Crystal record: Ag2InScSe3S (P1)

This crystal was modelled from Cu2InAlS4 (I-4) by replacing 75% of the S by Se in an ordered pattern, then replacing Al by Sc, then replacing Cu by Ag.

We optimised the atoms and lattice with plane-wave r2SCAN in our DFT code. We then ran the hybrid HSE06 (VASP) on the result. For comparison we relaxed it with PBEsol (our DFT code).

Computing times, on virtual CPUs of a shared AMD EPYC server
Method | k-points | One run
r2SCAN (our DFT code) | 5×5×6 | 3.7 min on 1 CPU
PBEsol (our DFT code) | 5×5×6 | 2.3 min on 1 CPU
r2SCAN-L (VASP) | 5×5×6 | not given
r2SCAN+SOC (our DFT code) | 5×5×6 | 4.7 min on 4 CPUs
HSE12s (our DFT code) | 3×3×4 | 93 s on 2 CPUs
HSE06 (VASP) | 3×3×4 | not given
One run is the wall time to compute the 8-atom cell from scratch, at fixed geometry with those k-points, plus any analysis of its bands, orbitals and charges, which differs between methods.

The formation energy's elemental references include the S8 molecule.

The crystal is triclinic (P1). Its primitive cell in POSCAR format:
Ag2InScSe3S
1.0
-3.0174 3.0062 5.9149
3.003 -3.0193 5.9151
3.026 3.0277 -5.9222
Sc Se S Ag In
1 3 1 2 1
Direct
0.7609 0.2622 0.5149
0.6183 0.1309 0.0068
0.8692 0.885 0.5064
0.3855 0.3805 0.5101
0.1276 0.6035 0.9784
0.0068 0.9879 0.0156
0.2303 0.7448 0.464
0.5013 0.5052 0.0037

Sc has 1 S at 2.45 and 3 Se at 2.58 Å; In has 1 S at 2.50 and 3 Se at 2.59 to 2.60 Å; Ag has 1 S at 2.53 to 2.54 and 3 Se at 2.65 to 2.70 Å.

At 0 K, r2SCAN finds a vibration that is very soft or unstable.

Property | Method and value
Band gap (eV) | r2SCAN gives 1.62, HSE06 gives 2.20, PBEsol gives 1.12
Formation energy (eV/atom) | r2SCAN gives −0.863, PBEsol gives −0.672
Volume per atom (Å³) | r2SCAN gives 26.90, PBEsol gives 25.98
Bulk modulus (GPa) | PBEsol gives 54
Harmonic-mean electron mass (m_e) | r2SCAN gives 0.332, PBEsol gives 0.273
Harmonic-mean hole mass (m_e) | PBEsol gives 0.70

In r2SCAN the gap is indirect; the valence edge is mainly Se p and Ag d.